Relaxed structures: CuHg2BSe4

In CuHg2BSe4, a fraction x of the Hg atoms was replaced by Zn. Every composition used one cell of 16 atoms with 4 of these sites, and the atoms and the lattice relaxed.

CuHg2BSe4 (C2), relaxed in r2SCAN (VASP):
{"group": "C2", "cell": {"a": 8.174, "b": 10.773, "c": 5.78, "beta": 134.99}, "sites": [["B", "2b", 0, 0.75, 0.5], ["Cu", "2a", 0, 0.0003, 0], ["Hg", "2a", 0, 0.4998, 0], ["Hg", "2b", 0, 0.2499, 0.5], ["Se", "4c", 0.1831, 0.8656, 0.9064], ["Se", "4c", 0.2231, 0.6344, 0.5398]]}

CuHg2BSe4 (C2), relaxed in PBEsol (Quantum ESPRESSO):
{"group": "C2", "cell": {"a": 8.099, "b": 10.701, "c": 5.727, "beta": 134.99}, "sites": [["B", "2b", 0, 0.2499, 0.5], ["Cu", "2a", 0, 0.9999, 0], ["Hg", "2a", 0, 0.5002, 0], ["Hg", "2b", 0, 0.7501, 0.5], ["Se", "4c", 0.1838, 0.134, 0.4593], ["Se", "4c", 0.2243, 0.366, 0.9081]]}

Cu2ZnHg3B2Se8 (C2), relaxed in PBEsol (Quantum ESPRESSO):
{"group": "C2", "cell": {"a": 8.023, "b": 10.539, "c": 8.025, "beta": 90.03}, "sites": [["B", "4c", 0.2462, 0.7499, 0.7554], ["Cu", "2a", 0, 0.0051, 0], ["Cu", "2b", 0, 0.4946, 0.5], ["Hg", "2b", 0, 0.0012, 0.5], ["Hg", "4c", 0.2444, 0.2501, 0.7513], ["Se", "4c", 0.0419, 0.8669, 0.7718], ["Se", "4c", 0.0487, 0.372, 0.2537], ["Se", "4c", 0.2289, 0.636, 0.5465], ["Se", "4c", 0.245, 0.1251, 0.0443], ["Zn", "2a", 0, 0.4993, 0]]}

CuZnHgBSe4 (C2), relaxed in r2SCAN (VASP):
{"group": "C2", "cell": {"a": 8.021, "b": 10.428, "c": 5.669, "beta": 134.97}, "sites": [["B", "2b", 0, 0.25, 0.5], ["Cu", "2a", 0, 0.9993, 0], ["Hg", "2b", 0, 0.75, 0.5], ["Se", "4c", 0.2003, 0.1273, 0.4915], ["Se", "4c", 0.2081, 0.3727, 0.9089], ["Zn", "2a", 0, 0.5008, 0]]}

CuZnHgBSe4 (C2), relaxed in PBEsol (Quantum ESPRESSO):
{"group": "C2", "cell": {"a": 7.947, "b": 10.37, "c": 5.62, "beta": 135.0}, "sites": [["B", "2b", 0, 0.25, 0.5], ["Cu", "2a", 0, 0, 0], ["Hg", "2b", 0, 0.7501, 0.5], ["Se", "4c", 0.2002, 0.127, 0.4901], ["Se", "4c", 0.21, 0.373, 0.9101], ["Zn", "2a", 0, 0.5, 0]]}

Cu2Zn3HgB2Se8 (C2), relaxed in PBEsol (Quantum ESPRESSO):
{"group": "C2", "cell": {"a": 7.781, "b": 10.512, "c": 7.785, "beta": 90.01}, "sites": [["B", "2a", 0, 0.4963, 0], ["B", "2b", 0, 0.0042, 0.5], ["Cu", "4c", 0.2432, 0.75, 0.7557], ["Hg", "2b", 0, 0.4977, 0.5], ["Se", "4c", 0.004, 0.8865, 0.718], ["Se", "4c", 0.0058, 0.3743, 0.206], ["Se", "4c", 0.2083, 0.1258, 0.4942], ["Se", "4c", 0.2158, 0.6138, 0.9959], ["Zn", "2a", 0, 0.0015, 0], ["Zn", "4c", 0.2461, 0.7499, 0.2465]]}

CuZn2BSe4 (C2), relaxed in r2SCAN (VASP):
{"group": "C2", "cell": {"a": 7.674, "b": 10.721, "c": 5.426, "beta": 135.0}, "sites": [["B", "2b", 0, 0.25, 0.5], ["Cu", "2a", 0, 0.9999, 0], ["Se", "4c", 0.2151, 0.1341, 0.9384], ["Se", "4c", 0.2232, 0.3659, 0.508], ["Zn", "2a", 0, 0.5, 0], ["Zn", "2b", 0, 0.7501, 0.5]]}

CuZn2BSe4 (started in C2), relaxed in PBEsol (Quantum ESPRESSO):
{"group": "I-4", "cell": {"a": 5.391, "c": 10.628}, "sites": [["B", "2c", 0, 0.5, 0.25], ["Cu", "2b", 0, 0, 0.5], ["Se", "8g", 0.2144, 0.2758, 0.3663], ["Zn", "2a", 0, 0, 0], ["Zn", "2d", 0, 0.5, 0.75]]}
